Relaxed structures: ScInAlN3

In ScInAlN3, one Sc atom in 8 was replaced by Ti, Hf or Pb. All runs used one cell of 48 atoms, in which the atoms and the lattice relaxed.

ScInAlN3 (P-3m1), relaxed in r2SCAN+rVV10:
{"group": "P-3m1", "cell": {"a": 3.119, "c": 15.236}, "sites": [["Al", "2d", "1/3", "2/3", 0.666], ["In", "1a", 0, 0, 0], ["In", "1b", 0, 0, 0.5], ["N", "2c", 0, 0, 0.2604], ["N", "2d", "1/3", "2/3", 0.4064], ["N", "2d", "1/3", "2/3", 0.9088], ["Sc", "2d", "1/3", "2/3", 0.1745]]}

Ti substituting for Sc in ScInAlN3 (P-3m1), 1 in 8, spin-polarized, relaxed in r2SCAN:
{"group": "P3m1", "cell": {"a": 6.231, "c": 15.269}, "sites": [["Al", "1a", 0, 0, 0.3341], ["Al", "1c", "2/3", "1/3", 0.665], ["Al", "3d", 0.0002, 0.5001, 0.3341], ["Al", "3d", 0.1659, 0.3318, 0.667], ["In", "1b", "1/3", "2/3", 0.5007], ["In", "1b", "1/3", "2/3", 0.9994], ["In", "3d", 0.3331, 0.1666, 0.5001], ["In", "3d", 0.3333, 0.1667, 0.9998], ["N", "1a", 0, 0, 0.0912], ["N", "1a", 0, 0, 0.5931], ["N", "1b", "1/3", "2/3", 0.2605], ["N", "1b", "1/3", "2/3", 0.7394], ["N", "1c", "2/3", "1/3", 0.4064], ["N", "1c", "2/3", "1/3", 0.9089], ["N", "3d", 0.0009, 0.5004, 0.0908], ["N", "3d", 0.1632, 0.3265, 0.9075], ["N", "3d", 0.1669, 0.3337, 0.4065], ["N", "3d", 0.326, 0.163, 0.7401], ["N", "3d", 0.3335, 0.1667, 0.2604], ["N", "3d", 0.5007, 0.0013, 0.5943], ["Sc", "1c", "2/3", "1/3", 0.1744], ["Sc", "3d", 0.1666, 0.3333, 0.1746], ["Sc", "3d", 0.5, 0, 0.8253], ["Ti", "1a", 0, 0, 0.8249]]}

Ti substituting for Sc in ScInAlN3 (P-3m1), 1 in 8, spin-polarized, relaxed in PBEsol (doubtful):
{"group": "P3m1", "cell": {"a": 6.216, "c": 15.217}, "sites": [["Al", "1a", 0, 0, 0.3335], ["Al", "1c", "2/3", "1/3", 0.6657], ["Al", "3d", 0.0001, 0.5001, 0.3335], ["Al", "3d", 0.1662, 0.3324, 0.6675], ["In", "1b", "1/3", "2/3", 0.5006], ["In", "1b", "1/3", "2/3", 0.9993], ["In", "3d", 0.3332, 0.1666, 0.5001], ["In", "3d", 0.3333, 0.1667, 0], ["N", "1a", 0, 0, 0.0914], ["N", "1a", 0, 0, 0.5938], ["N", "1b", "1/3", "2/3", 0.2597], ["N", "1b", "1/3", "2/3", 0.7399], ["N", "1c", "2/3", "1/3", 0.4059], ["N", "1c", "2/3", "1/3", 0.9089], ["N", "3d", 0.0012, 0.5006, 0.091], ["N", "3d", 0.1623, 0.3246, 0.9066], ["N", "3d", 0.1669, 0.3338, 0.406], ["N", "3d", 0.3242, 0.1621, 0.7413], ["N", "3d", 0.3335, 0.1667, 0.2597], ["N", "3d", 0.5008, 0.0016, 0.5952], ["Sc", "1c", "2/3", "1/3", 0.174], ["Sc", "3d", 0.0001, 0.5, 0.8258], ["Sc", "3d", 0.1667, 0.3334, 0.1743], ["Ti", "1a", 0, 0, 0.8246]]}

Ti substituting for Sc in ScInAlN3 (P-3m1), 1 in 8, spin-polarized, relaxed in r2SCAN+rVV10:
{"group": "P3m1", "cell": {"a": 6.218, "c": 15.238}, "sites": [["Al", "1a", 0, 0, 0.3341], ["Al", "1c", "2/3", "1/3", 0.6651], ["Al", "3d", 0.0002, 0.5001, 0.3341], ["Al", "3d", 0.1659, 0.3319, 0.667], ["In", "1b", "1/3", "2/3", 0.5007], ["In", "1b", "1/3", "2/3", 0.9993], ["In", "3d", 0.3332, 0.1666, 0.5001], ["In", "3d", 0.3333, 0.1667, 0.9998], ["N", "1a", 0, 0, 0.0911], ["N", "1a", 0, 0, 0.5932], ["N", "1b", "1/3", "2/3", 0.2605], ["N", "1b", "1/3", "2/3", 0.7394], ["N", "1c", "2/3", "1/3", 0.4064], ["N", "1c", "2/3", "1/3", 0.909], ["N", "3d", 0.0009, 0.5005, 0.0907], ["N", "3d", 0.1632, 0.3264, 0.9075], ["N", "3d", 0.1669, 0.3337, 0.4065], ["N", "3d", 0.3259, 0.1629, 0.7402], ["N", "3d", 0.3335, 0.1667, 0.2604], ["N", "3d", 0.5006, 0.0013, 0.5944], ["Sc", "1c", "2/3", "1/3", 0.1743], ["Sc", "3d", 0.1667, 0.3333, 0.1745], ["Sc", "3d", 0.5, 0, 0.8254], ["Ti", "1a", 0, 0, 0.8249]]}

Hf substituting for Sc in ScInAlN3 (P-3m1), 1 in 8, relaxed in r2SCAN:
{"group": "P3m1", "cell": {"a": 6.247, "c": 15.323}, "sites": [["Al", "1a", 0, 0, 0.3339], ["Al", "1c", "2/3", "1/3", 0.6652], ["Al", "3d", 0.1687, 0.3375, 0.6647], ["Al", "3d", 0.5, 0, 0.3339], ["Hf", "1a", 0, 0, 0.8243], ["In", "1b", "1/3", "2/3", 0.0006], ["In", "1b", "1/3", "2/3", 0.4989], ["In", "3d", 0.333, 0.1665, 0.4995], ["In", "3d", 0.335, 0.1675, 0.0017], ["N", "1a", 0, 0, 0.091], ["N", "1a", 0, 0, 0.5929], ["N", "1b", "1/3", "2/3", 0.2609], ["N", "1b", "1/3", "2/3", 0.7378], ["N", "1c", "2/3", "1/3", 0.4066], ["N", "1c", "2/3", "1/3", 0.9103], ["N", "3d", 0.0009, 0.5004, 0.0915], ["N", "3d", 0.165, 0.33, 0.9087], ["N", "3d", 0.1668, 0.3335, 0.4064], ["N", "3d", 0.3305, 0.1652, 0.7389], ["N", "3d", 0.3333, 0.1667, 0.261], ["N", "3d", 0.5003, 0.0005, 0.5935], ["Sc", "1c", "2/3", "1/3", 0.1754], ["Sc", "3d", 0, 0.5, 0.8257], ["Sc", "3d", 0.1667, 0.3335, 0.1751]]}

Hf substituting for Sc in ScInAlN3 (P-3m1), 1 in 8, relaxed in PBEsol:
{"group": "P3m1", "cell": {"a": 6.236, "c": 15.269}, "sites": [["Al", "1a", 0, 0, 0.3333], ["Al", "1c", "2/3", "1/3", 0.6659], ["Al", "3d", 0.1686, 0.3372, 0.6652], ["Al", "3d", 0.5, 0.0001, 0.3333], ["Hf", "1a", 0, 0, 0.8247], ["In", "1b", "1/3", "2/3", 0.0007], ["In", "1b", "1/3", "2/3", 0.4989], ["In", "3d", 0.3331, 0.1665, 0.4995], ["In", "3d", 0.335, 0.1675, 0.0018], ["N", "1a", 0, 0, 0.0914], ["N", "1a", 0, 0, 0.5936], ["N", "1b", "1/3", "2/3", 0.2601], ["N", "1b", "1/3", "2/3", 0.7387], ["N", "1c", "2/3", "1/3", 0.406], ["N", "1c", "2/3", "1/3", 0.9098], ["N", "3d", 0.0009, 0.5004, 0.092], ["N", "3d", 0.1652, 0.3304, 0.9083], ["N", "3d", 0.1667, 0.3335, 0.4059], ["N", "3d", 0.331, 0.1655, 0.7396], ["N", "3d", 0.3333, 0.1667, 0.2602], ["N", "3d", 0.5003, 0.0006, 0.594], ["Sc", "1c", "2/3", "1/3", 0.1751], ["Sc", "3d", 0.0001, 0.5, 0.826], ["Sc", "3d", 0.1667, 0.3335, 0.1749]]}

Hf substituting for Sc in ScInAlN3 (P-3m1), 1 in 8, relaxed in r2SCAN+rVV10:
{"group": "P3m1", "cell": {"a": 6.235, "c": 15.291}, "sites": [["Al", "1a", 0, 0, 0.3339], ["Al", "1c", "2/3", "1/3", 0.6653], ["Al", "3d", 0.1687, 0.3373, 0.6647], ["Al", "3d", 0.5, 0, 0.3339], ["Hf", "1a", 0, 0, 0.8244], ["In", "1b", "1/3", "2/3", 0.0006], ["In", "1b", "1/3", "2/3", 0.4989], ["In", "3d", 0.3331, 0.1665, 0.4995], ["In", "3d", 0.335, 0.1675, 0.0017], ["N", "1a", 0, 0, 0.091], ["N", "1a", 0, 0, 0.593], ["N", "1b", "1/3", "2/3", 0.261], ["N", "1b", "1/3", "2/3", 0.7378], ["N", "1c", "2/3", "1/3", 0.4066], ["N", "1c", "2/3", "1/3", 0.9103], ["N", "3d", 0.0009, 0.5004, 0.0915], ["N", "3d", 0.1651, 0.3301, 0.9087], ["N", "3d", 0.1668, 0.3335, 0.4065], ["N", "3d", 0.3306, 0.1653, 0.7389], ["N", "3d", 0.3333, 0.1667, 0.261], ["N", "3d", 0.5003, 0.0005, 0.5935], ["Sc", "1c", "2/3", "1/3", 0.1753], ["Sc", "3d", 0, 0.5, 0.8257], ["Sc", "3d", 0.1667, 0.3335, 0.1751]]}

Pb substituting for Sc in ScInAlN3 (P-3m1), 1 in 8, relaxed in r2SCAN:
{"group": "P3m1", "cell": {"a": 6.28, "c": 15.4}, "sites": [["Al", "1a", 0, 0, 0.3342], ["Al", "1c", "2/3", "1/3", 0.6631], ["Al", "3d", 0.1681, 0.3362, 0.6624], ["Al", "3d", 0.5002, 0.0004, 0.334], ["In", "1b", "1/3", "2/3", 0.0071], ["In", "1b", "1/3", "2/3", 0.4974], ["In", "3d", 0.333, 0.1665, 0.4986], ["In", "3d", 0.3348, 0.1674, 0.0025], ["N", "1a", 0, 0, 0.0929], ["N", "1a", 0, 0, 0.5925], ["N", "1b", "1/3", "2/3", 0.2608], ["N", "1b", "1/3", "2/3", 0.7393], ["N", "1c", "2/3", "1/3", 0.406], ["N", "1c", "2/3", "1/3", 0.9073], ["N", "3d", 0.0031, 0.5015, 0.5905], ["N", "3d", 0.1662, 0.3324, 0.4056], ["N", "3d", 0.1742, 0.3485, 0.9154], ["N", "3d", 0.3331, 0.1666, 0.2612], ["N", "3d", 0.3481, 0.1741, 0.7335], ["N", "3d", 0.5013, 0.0026, 0.0941], ["Pb", "1a", 0, 0, 0.8261], ["Sc", "1c", "2/3", "1/3", 0.1763], ["Sc", "3d", 0.1663, 0.3326, 0.1762], ["Sc", "3d", 0.5002, 0.0004, 0.8252]]}

Pb substituting for Sc in ScInAlN3 (P-3m1), 1 in 8, relaxed in PBEsol:
{"group": "P3m1", "cell": {"a": 6.267, "c": 15.35}, "sites": [["Al", "1a", 0, 0, 0.3335], ["Al", "1c", "2/3", "1/3", 0.6628], ["Al", "3d", 0.1681, 0.3363, 0.6629], ["Al", "3d", 0.5002, 0.0003, 0.3333], ["In", "1b", "1/3", "2/3", 0.0077], ["In", "1b", "1/3", "2/3", 0.4973], ["In", "3d", 0.3328, 0.1664, 0.4985], ["In", "3d", 0.335, 0.1675, 0.0026], ["N", "1a", 0, 0, 0.0932], ["N", "1a", 0, 0, 0.593], ["N", "1b", "1/3", "2/3", 0.2602], ["N", "1b", "1/3", "2/3", 0.74], ["N", "1c", "2/3", "1/3", 0.4056], ["N", "1c", "2/3", "1/3", 0.9067], ["N", "3d", 0.0026, 0.5013, 0.5912], ["N", "3d", 0.1663, 0.3325, 0.4051], ["N", "3d", 0.1743, 0.3486, 0.9149], ["N", "3d", 0.3331, 0.1666, 0.2605], ["N", "3d", 0.3474, 0.1737, 0.7344], ["N", "3d", 0.5013, 0.0026, 0.0944], ["Pb", "1a", 0, 0, 0.8264], ["Sc", "1c", "2/3", "1/3", 0.1761], ["Sc", "3d", 0.1662, 0.3325, 0.176], ["Sc", "3d", 0.5002, 0.0005, 0.8254]]}

Pb substituting for Sc in ScInAlN3 (P-3m1), 1 in 8, relaxed in r2SCAN+rVV10:
{"group": "P3m1", "cell": {"a": 6.267, "c": 15.371}, "sites": [["Al", "1a", 0, 0, 0.3342], ["Al", "1c", "2/3", "1/3", 0.663], ["Al", "3d", 0.1681, 0.3362, 0.6624], ["Al", "3d", 0.5002, 0.0004, 0.334], ["In", "1b", "1/3", "2/3", 0.0072], ["In", "1b", "1/3", "2/3", 0.4974], ["In", "3d", 0.333, 0.1665, 0.4986], ["In", "3d", 0.3348, 0.1674, 0.0024], ["N", "1a", 0, 0, 0.0928], ["N", "1a", 0, 0, 0.5924], ["N", "1b", "1/3", "2/3", 0.2609], ["N", "1b", "1/3", "2/3", 0.7393], ["N", "1c", "2/3", "1/3", 0.4061], ["N", "1c", "2/3", "1/3", 0.9074], ["N", "3d", 0.003, 0.5015, 0.5904], ["N", "3d", 0.1662, 0.3324, 0.4056], ["N", "3d", 0.1743, 0.3485, 0.9154], ["N", "3d", 0.3331, 0.1666, 0.2612], ["N", "3d", 0.348, 0.174, 0.7335], ["N", "3d", 0.5013, 0.0026, 0.094], ["Pb", "1a", 0, 0, 0.8261], ["Sc", "1c", "2/3", "1/3", 0.1763], ["Sc", "3d", 0.1663, 0.3326, 0.1762], ["Sc", "3d", 0.5002, 0.0004, 0.8252]]}
